Relaxed structures: Sc4SbTe3

In Sc4SbTe3, a fraction x of the Sb atoms was replaced by Bi. Every composition used one cell of 16 atoms with 2 of these sites, and the atoms and the lattice relaxed.

Sc4SbTe3 (Pmm2), relaxed in r2SCAN:
{"group": "Pmm2", "cell": {"a": 4.192, "b": 6.801, "c": 7.26}, "sites": [["Sb", "1a", 0, 0, 0.6578], ["Sc", "2g", 0, 0.2467, 0.9861], ["Sc", "2h", 0.5, 0.2455, 0.4973], ["Te", "1b", 0, 0.5, 0.3235], ["Te", "1c", 0.5, 0, 0.1587], ["Te", "1d", 0.5, 0.5, 0.8265]]}

Sc4SbTe3 (Pmm2), relaxed in PBEsol:
{"group": "Pmm2", "cell": {"a": 4.105, "b": 6.791, "c": 7.114}, "sites": [["Sb", "1a", 0, 0, 0.658], ["Sc", "2g", 0, 0.2477, 0.9876], ["Sc", "2h", 0.5, 0.2467, 0.4957], ["Te", "1b", 0, 0.5, 0.3236], ["Te", "1c", 0.5, 0, 0.1587], ["Te", "1d", 0.5, 0.5, 0.8262]]}

Sc4SbTe3 (Pmm2), relaxed in HSE06:
{"group": "Pmm2", "cell": {"a": 4.181, "b": 6.759, "c": 7.239}, "sites": [["Sb", "1a", 0, 0, 0.6576], ["Sc", "2g", 0, 0.2466, 0.986], ["Sc", "2h", 0.5, 0.2457, 0.4973], ["Te", "1b", 0, 0.5, 0.3232], ["Te", "1c", 0.5, 0, 0.1588], ["Te", "1d", 0.5, 0.5, 0.8268]]}

Sc8BiSbTe6 (Fmm2), relaxed in PBEsol:
{"group": "Fmm2", "cell": {"a": 8.243, "b": 13.594, "c": 14.276}, "sites": [["Bi", "4a", 0, 0, 0.6712], ["Sb", "4a", 0, 0, 0.1708], ["Sc", "8c", 0, 0.1239, 0.007], ["Sc", "8c", 0, 0.1252, 0.5028], ["Sc", "16e", 0.2439, 0.1245, 0.2535], ["Te", "8b", 0.25, 0.25, 0.0869], ["Te", "8c", 0, 0.247, 0.8381], ["Te", "8d", 0.2499, 0, 0.9207]]}

Sc8BiSbTe6 (Fmm2), relaxed in HSE06:
{"group": "Fmm2", "cell": {"a": 8.395, "b": 13.526, "c": 14.525}, "sites": [["Bi", "4a", 0, 0, 0.6714], ["Sb", "4a", 0, 0, 0.171], ["Sc", "8c", 0, 0.1236, 0.0077], ["Sc", "8c", 0, 0.1249, 0.5039], ["Sc", "16e", 0.2443, 0.124, 0.2525], ["Te", "8b", 0.25, 0.25, 0.0866], ["Te", "8c", 0, 0.2473, 0.8384], ["Te", "8d", 0.25, 0, 0.4206]]}

Sc4BiTe3 (Pmm2), relaxed in r2SCAN:
{"group": "Pmm2", "cell": {"a": 4.222, "b": 6.812, "c": 7.31}, "sites": [["Bi", "1a", 0, 0, 0.6581], ["Sc", "2g", 0, 0.2501, 0.991], ["Sc", "2h", 0.5, 0.2499, 0.4922], ["Te", "1b", 0, 0.5, 0.3235], ["Te", "1c", 0.5, 0, 0.1585], ["Te", "1d", 0.5, 0.5, 0.8265]]}

Sc4BiTe3 (Pmm2), relaxed in PBEsol:
{"group": "Pmm2", "cell": {"a": 4.134, "b": 6.808, "c": 7.165}, "sites": [["Bi", "1c", 0.5, 0, 0.6585], ["Sc", "2g", 0, 0.2512, 0.4901], ["Sc", "2h", 0.5, 0.2505, 0.993], ["Te", "1a", 0, 0, 0.1586], ["Te", "1b", 0, 0.5, 0.8261], ["Te", "1d", 0.5, 0.5, 0.3237]]}

Sc4BiTe3 (Pmm2), relaxed in HSE06:
{"group": "Pmm2", "cell": {"a": 4.212, "b": 6.769, "c": 7.29}, "sites": [["Bi", "1a", 0, 0, 0.6579], ["Sc", "2g", 0, 0.2503, 0.991], ["Sc", "2h", 0.5, 0.2501, 0.4922], ["Te", "1b", 0, 0.5, 0.3233], ["Te", "1c", 0.5, 0, 0.1586], ["Te", "1d", 0.5, 0.5, 0.8269]]}
